Orthorhombic Al2Ga2N2AsSb from first principles

This crystal was modelled from In4N2AsSb (Pmm2; itself made from In2PAs by substitution) by replacing In by Al, then replacing 50% of the Al by Ga in an ordered pattern.

We optimised the atoms and lattice with plane-wave r2SCAN in our DFT code, keeping the symmetry. For comparison we relaxed it with the hybrid HSE06 (our DFT code), PBEsol (our DFT code) and the machine-learned potential PET-MAD-S 1.6.

Computing times, on virtual CPUs of a shared AMD EPYC server
Method | k-points | One run
r2SCAN (our DFT code) | 12×5×7 | 92 s on 1 CPU
r2SCAN (VASP) | 12×5×7 | not given
PBEsol (our DFT code) | 12×5×7 | 59 s on 1 CPU
SCAN (VASP) | 12×5×7 | not given
mBEEF (VASP) | 12×5×7 | not given
HISS (our DFT code) | 10×4×6 | 77 s on 4 CPUs
HSE06 (our DFT code) | 10×4×6 | 73 s on 4 CPUs
PET-MAD-S 1.6 | n/a | under 1 s on 1 CPU
One run is the wall time to compute the 8-atom cell from scratch, at fixed geometry with those k-points, plus any analysis of its bands, orbitals and charges, which differs between methods.

A machine-learned potential finds that this structure, once disturbed, distorts and gains at least 10 meV per atom. HSE06 tends to make a metal's bands too wide and its moments too large, so a GGA is often nearer to measurement. The density of states is a broadened average over interpolated bands, and can be 20% or more from the value at the Fermi level itself.

The crystal is orthorhombic (Pmm2). Its primitive cell in extended XYZ format, in Å:
8
Lattice="3.19 0 0 0 8.2577 0 0 0 5.4547" pbc="T T T"
N 0 5.77 2.774
N 0 2.488 2.774
As 1.595 4.129 5.375
Ga 0 0 2.152
Ga 0 4.129 1.76
Al 1.595 5.935 3.687
Al 1.595 2.322 3.687
Sb 1.595 0 5.065

Method | Formation energy (eV/atom) | Volume per atom (Å³) | Density of states within 0.4 eV of E_F (states/eV per atom)
r2SCAN | −0.353 | 17.96 | 0.16
HSE06 | −0.302 | 18.28 | 0.12
PBEsol | −0.293 | 17.73 | 0.18
PET-MAD-S 1.6 | −0.355 | 17.71 | n/a

It has no band gap in r2SCAN. It has none in HISS or HSE06 either.

At 0 K, r2SCAN finds it unstable, with imaginary vibration at the zone centre (down to 101i cm⁻¹).